Relaxed structures: VSnSe4

Biaxial strain was applied to VSnSe4 in the (0001) plane. Positive strain is tensile. The atoms and the rest of the lattice relaxed, so that the only stress is the imposed one.

VSnSe4 (P-3m1), +0.75% biaxial strain in the (0001) plane, spin-polarized, relaxed in PBE+D3(BJ) (GPAW):
{"group": "P-3m1", "cell": {"a": 3.676, "c": 11.537}, "sites": [["Se", "2d", "1/3", "2/3", 0.1225], ["Se", "2d", "1/3", "2/3", 0.6427], ["Sn", "1b", 0, 0, 0.5], ["V", "1a", 0, 0, 0]]}

VSnSe4 (P-3m1), +1.5% biaxial strain in the (0001) plane, spin-polarized, relaxed in PBE+D3(BJ) (GPAW):
{"group": "P-3m1", "cell": {"a": 3.703, "c": 11.443}, "sites": [["Se", "2d", "1/3", "2/3", 0.1222], ["Se", "2d", "1/3", "2/3", 0.6431], ["Sn", "1b", 0, 0, 0.5], ["V", "1a", 0, 0, 0]]}

VSnSe4 (P-3m1), +2.25% biaxial strain in the (0001) plane, spin-polarized, relaxed in PBE+D3(BJ) (GPAW):
{"group": "P-3m1", "cell": {"a": 3.731, "c": 11.352}, "sites": [["Se", "2d", "1/3", "2/3", 0.1218], ["Se", "2d", "1/3", "2/3", 0.6435], ["Sn", "1b", 0, 0, 0.5], ["V", "1a", 0, 0, 0]]}

VSnSe4 (P-3m1), +2.25% biaxial strain in the (0001) plane, other dimensions held, spin-polarized, relaxed in PBE+D3(BJ) (GPAW):
{"group": "P-3m1", "cell": {"a": 3.731, "c": 11.628}, "sites": [["Se", "2d", "1/3", "2/3", 0.1197], ["Se", "2d", "1/3", "2/3", 0.6405], ["Sn", "1b", 0, 0, 0.5], ["V", "1a", 0, 0, 0]]}
